Relaxed structures: FePt2Ni2

Films of FePt2Ni2 with (11-20) faces were cut to different thicknesses. Each has the bulk's composition, and bare surfaces. The in-plane lattice was held at the bulk's, and all atoms relaxed.

FePt2Ni2 (R3m), spin-polarized, relaxed in PBEsol:
{"group": "R3m", "cell": {"a": 2.652, "c": 31.432}, "sites": [["Fe", "3a", 0, 0, 0.1969], ["Ni", "3a", 0, 0, 0.0003], ["Ni", "3a", 0, 0, 0.803], ["Pt", "3a", 0, 0, 0.401], ["Pt", "3a", 0, 0, 0.5988]]}

The (11-20) surface of FePt2Ni2 (R3m), 5.3 Å film, spin-polarized, relaxed in r2SCAN:
20
Lattice="10.6465 -0.0052 0 -0.6731 4.5954 0 0 0 16.9814" pbc="T T F"
Pt 8.413 0.424 6.498
Pt 1.549 4.175 6.479
Ni -0.325 2.332 6.595
Fe 5.839 3.203 6.693
Ni 4.136 1.373 6.85
Pt 8.127 2.725 7.726
Ni 3.748 3.677 7.715
Ni 0.021 0.009 7.769
Fe 6.229 0.866 7.849
Pt 1.821 1.874 7.751
Fe 5.892 3.164 9.133
Ni -0.316 2.306 9.213
Pt 1.484 4.172 9.231
Pt 8.464 0.427 9.255
Ni 4.084 1.38 9.266
Ni 3.799 3.671 10.132
Fe 6.176 0.906 10.289
Ni 0.012 0.034 10.386
Pt 1.885 1.877 10.503
Pt 8.076 2.722 10.483

The (11-20) surface of FePt2Ni2 (R3m), 5.3 Å film, spin-polarized, relaxed in PBEsol:
20
Lattice="10.5886 0.0038 0 -0.6656 4.5442 0 0 0 16.9814" pbc="T T F"
Pt 8.341 0.444 6.505
Pt 1.555 4.107 6.501
Ni -0.318 2.285 6.727
Fe 5.811 3.172 6.713
Ni 4.116 1.365 6.819
Pt 8.061 2.73 7.745
Ni 3.757 3.627 7.748
Ni 0.011 0.02 7.76
Fe 6.17 0.883 7.833
Pt 1.856 1.83 7.765
Fe 5.837 3.155 9.149
Pt 8.394 0.458 9.236
Ni 4.089 1.354 9.233
Ni -0.322 2.292 9.222
Pt 1.523 4.102 9.216
Ni 3.783 3.637 10.162
Ni 0.015 0.013 10.254
Fe 6.143 0.9 10.269
Pt 1.888 1.835 10.48
Pt 8.008 2.716 10.476

The (11-20) surface of FePt2Ni2 (R3m), 6.6 Å film, spin-polarized, relaxed in r2SCAN:
25
Lattice="10.6465 -0.0052 0 -0.6731 4.5954 0 0 0 18.3085" pbc="T T F"
Pt 8.408 0.461 6.496
Pt 1.568 4.147 6.509
Ni -0.332 2.329 6.616
Fe 5.803 3.258 6.655
Ni 4.156 1.36 6.784
Pt 1.856 1.847 7.734
Pt 8.07 2.757 7.724
Ni 0.023 0.01 7.761
Fe 6.197 0.891 7.803
Ni 3.787 3.614 7.848
Pt 8.47 0.464 9.154
Ni 4.143 1.366 9.154
Ni -0.315 2.297 9.154
Fe 5.844 3.186 9.154
Pt 1.51 4.139 9.154
Ni 0.023 0.01 10.547
Fe 6.197 0.891 10.505
Ni 3.787 3.614 10.461
Pt 1.856 1.847 10.574
Pt 8.07 2.757 10.585
Ni 4.156 1.36 11.524
Ni -0.332 2.329 11.692
Fe 5.803 3.258 11.654
Pt 8.408 0.461 11.812
Pt 1.568 4.147 11.8

The (11-20) surface of FePt2Ni2 (R3m), 6.6 Å film, spin-polarized, relaxed in PBEsol:
25
Lattice="10.5886 0.0038 0 -0.6656 4.5442 0 0 0 18.3085" pbc="T T F"
Pt 8.334 0.463 6.507
Pt 1.567 4.091 6.536
Ni -0.32 2.288 6.73
Fe 5.786 3.196 6.702
Ni 4.13 1.343 6.8
Pt 8.032 2.743 7.738
Ni 0.004 0.021 7.765
Fe 6.17 0.892 7.841
Pt 1.869 1.814 7.756
Ni 3.777 3.601 7.852
Pt 8.421 0.47 9.154
Ni 4.119 1.367 9.154
Ni -0.332 2.294 9.154
Fe 5.813 3.167 9.154
Pt 1.514 4.091 9.154
Ni 0.004 0.021 10.544
Fe 6.17 0.892 10.467
Ni 3.777 3.601 10.457
Pt 1.869 1.814 10.552
Pt 8.032 2.743 10.57
Ni 4.13 1.343 11.508
Ni -0.32 2.288 11.578
Fe 5.786 3.196 11.606
Pt 8.334 0.463 11.801
Pt 1.567 4.091 11.773

The (11-20) surface of FePt2Ni2 (R3m), 8.0 Å film, spin-polarized, relaxed in r2SCAN:
30
Lattice="10.6465 -0.0052 0 -0.6731 4.5954 0 0 0 19.6356" pbc="T T F"
Pt 8.385 0.441 6.473
Pt 1.552 4.164 6.495
Ni -0.33 2.316 6.591
Fe 5.822 3.224 6.672
Ni 4.145 1.364 6.841
Pt 8.098 2.742 7.716
Ni 0.013 0.022 7.763
Fe 6.204 0.88 7.827
Pt 1.839 1.866 7.75
Ni 3.779 3.628 7.859
Fe 5.854 3.18 9.119
Pt 1.528 4.159 9.135
Pt 8.458 0.45 9.159
Ni 4.143 1.392 9.219
Ni -0.32 2.31 9.154
Ni 3.806 3.69 10.416
Ni 0.017 0.013 10.482
Fe 6.19 0.882 10.516
Pt 1.864 1.861 10.501
Pt 8.121 2.748 10.476
Ni 4.115 1.33 11.777
Fe 5.867 3.177 11.809
Pt 8.434 0.444 11.92
Ni -0.324 2.319 11.873
Pt 1.502 4.164 11.885
Ni 3.808 3.661 12.795
Ni 0.007 0.019 13.045
Fe 6.159 0.926 12.963
Pt 1.889 1.866 13.141
Pt 8.048 2.739 13.163

The (11-20) surface of FePt2Ni2 (R3m), 8.0 Å film, spin-polarized, relaxed in PBEsol:
30
Lattice="10.5886 0.0038 0 -0.6656 4.5442 0 0 0 19.6356" pbc="T T F"
Pt 8.33 0.462 6.496
Pt 1.566 4.096 6.506
Ni -0.319 2.289 6.723
Fe 5.786 3.183 6.718
Ni 4.127 1.345 6.847
Pt 8.041 2.743 7.741
Ni 0.003 0.026 7.793
Pt 1.865 1.819 7.763
Fe 6.166 0.887 7.872
Ni 3.767 3.599 7.877
Pt 1.527 4.098 9.144
Pt 8.398 0.467 9.156
Ni 4.119 1.371 9.242
Ni -0.325 2.289 9.17
Fe 5.822 3.16 9.156
Ni 3.786 3.643 10.394
Ni 0.008 0.017 10.466
Fe 6.155 0.888 10.48
Pt 1.859 1.826 10.492
Pt 8.065 2.739 10.479
Ni 4.1 1.326 11.759
Ni -0.329 2.298 11.843
Fe 5.834 3.159 11.764
Pt 8.373 0.471 11.894
Pt 1.532 4.091 11.872
Ni 3.794 3.617 12.788
Ni 0.014 0.016 12.913
Fe 6.119 0.911 12.917
Pt 1.899 1.823 13.13
Pt 7.997 2.734 13.139

The (11-20) surface of FePt2Ni2 (R3m), 9.3 Å film, spin-polarized, relaxed in r2SCAN:
35
Lattice="10.6465 -0.0052 0 -0.6731 4.5954 0 0 0 20.9628" pbc="T T F"
Pt 8.398 0.448 6.472
Pt 1.57 4.157 6.512
Ni -0.324 2.321 6.597
Fe 5.803 3.239 6.657
Ni 4.152 1.372 6.835
Pt 1.847 1.854 7.727
Pt 8.086 2.745 7.686
Ni 0.022 0.008 7.761
Fe 6.2 0.896 7.799
Ni 3.783 3.636 7.872
Pt 8.454 0.448 9.14
Fe 5.842 3.188 9.125
Ni 4.146 1.403 9.239
Ni -0.325 2.309 9.159
Pt 1.52 4.145 9.154
Ni 0.007 0.004 10.481
Fe 6.169 0.87 10.481
Pt 1.878 1.845 10.481
Pt 8.071 2.736 10.481
Ni 3.807 3.663 10.481
Ni 4.146 1.403 11.724
Pt 8.454 0.448 11.823
Ni -0.325 2.309 11.804
Fe 5.842 3.188 11.837
Pt 1.52 4.145 11.809
Ni 3.783 3.636 13.091
Ni 0.022 0.008 13.202
Fe 6.2 0.896 13.163
Pt 1.847 1.854 13.236
Pt 8.086 2.745 13.277
Ni 4.152 1.372 14.127
Fe 5.803 3.239 14.306
Ni -0.324 2.321 14.365
Pt 8.398 0.448 14.491
Pt 1.57 4.157 14.451

The (11-20) surface of FePt2Ni2 (R3m), 9.3 Å film, spin-polarized, relaxed in PBEsol:
35
Lattice="10.5886 0.0038 0 -0.6656 4.5442 0 0 0 20.9628" pbc="T T F"
Pt 8.341 0.459 6.522
Pt 1.565 4.093 6.53
Ni -0.322 2.286 6.746
Fe 5.775 3.195 6.753
Ni 4.129 1.343 6.861
Pt 8.033 2.737 7.736
Ni 0.009 0.017 7.803
Pt 1.867 1.819 7.751
Fe 6.162 0.891 7.882
Ni 3.766 3.599 7.898
Pt 8.398 0.462 9.16
Ni -0.325 2.283 9.2
Fe 5.806 3.168 9.183
Pt 1.532 4.094 9.16
Ni 4.126 1.379 9.254
Ni 0.013 0.009 10.481
Fe 6.152 0.893 10.481
Pt 1.877 1.824 10.481
Pt 8.042 2.732 10.481
Ni 3.785 3.652 10.481
Ni 4.126 1.379 11.708
Pt 8.398 0.462 11.803
Ni -0.325 2.283 11.763
Fe 5.806 3.168 11.78
Pt 1.532 4.094 11.803
Fe 6.162 0.891 13.081
Ni 3.766 3.599 13.064
Ni 0.009 0.017 13.159
Pt 1.867 1.819 13.212
Pt 8.033 2.737 13.227
Ni 4.129 1.343 14.102
Ni -0.322 2.286 14.217
Fe 5.775 3.195 14.21
Pt 8.341 0.459 14.441
Pt 1.565 4.093 14.433
